Relaxed structures: SrCaGeO4

In SrCaGeO4, every Ge atom was replaced by Si or Ti. Each began in the structure of SrCaGeO4, and the atoms and the lattice relaxed within its symmetry.

SrCaGeO4 (Cmcm), relaxed in r2SCAN (VASP):
{"group": "Cmcm", "cell": {"a": 5.358, "b": 12.085, "c": 5.359}, "sites": [["Ca", "4c", 0, 0.3927, 0.25], ["Ge", "4c", 0, 0.2512, 0.75], ["O", "4c", 0, 0.0957, 0.75], ["O", "4c", 0, 0.4102, 0.75], ["O", "8d", 0.25, 0.25, 0], ["Sr", "4c", 0, 0.1029, 0.25]]}

SrCaGeO4 (Cmcm), relaxed in PBEsol (VASP):
{"group": "Cmcm", "cell": {"a": 5.358, "b": 12.0, "c": 5.36}, "sites": [["Ca", "4c", 0, 0.3931, 0.25], ["Ge", "4c", 0, 0.2512, 0.75], ["O", "4c", 0, 0.0947, 0.75], ["O", "4c", 0, 0.4114, 0.75], ["O", "8d", 0.25, 0.25, 0], ["Sr", "4c", 0, 0.1032, 0.25]]}

SrCaSiO4 (Cmcm), relaxed in PBEsol (VASP):
{"group": "Cmcm", "cell": {"a": 5.141, "b": 11.941, "c": 5.142}, "sites": [["Ca", "4c", 0, 0.1082, 0.25], ["O", "4c", 0, 0.096, 0.75], ["O", "4c", 0, 0.3989, 0.75], ["O", "8d", 0.25, 0.25, 0], ["Si", "4c", 0, 0.2492, 0.75], ["Sr", "4c", 0, 0.3986, 0.25]]}

SrCaTiO4 (Cmcm), unstable to distortion according to a learned potential, relaxed in PBEsol (VASP):
{"group": "Cmcm", "cell": {"a": 5.435, "b": 12.193, "c": 5.437}, "sites": [["Ca", "4c", 0, 0.3954, 0.25], ["O", "4c", 0, 0.0917, 0.75], ["O", "4c", 0, 0.4163, 0.75], ["O", "8d", 0.25, 0.25, 0], ["Sr", "4c", 0, 0.1036, 0.25], ["Ti", "4c", 0, 0.2509, 0.75]]}

SrCaTiO4 (Cmcm), held on the lattice of SrCaGeO4, relaxed in r2SCAN (VASP):
{"group": "Cmcm", "cell": {"a": 5.358, "b": 12.086, "c": 5.359}, "sites": [["Ca", "4c", 0, 0.3951, 0.25], ["O", "4c", 0, 0.0911, 0.75], ["O", "4c", 0, 0.4171, 0.75], ["O", "8d", 0.25, 0.25, 0], ["Sr", "4c", 0, 0.1026, 0.25], ["Ti", "4c", 0, 0.2514, 0.75]]}

SrCaTiO4 (Cmcm), held on the lattice of SrCaGeO4, relaxed in PBEsol (VASP):
{"group": "Cmcm", "cell": {"a": 5.357, "b": 12.0, "c": 5.359}, "sites": [["Ca", "4c", 0, 0.395, 0.25], ["O", "4c", 0, 0.0907, 0.75], ["O", "4c", 0, 0.4177, 0.75], ["O", "8d", 0.25, 0.25, 0], ["Sr", "4c", 0, 0.1032, 0.25], ["Ti", "4c", 0, 0.2515, 0.75]]}
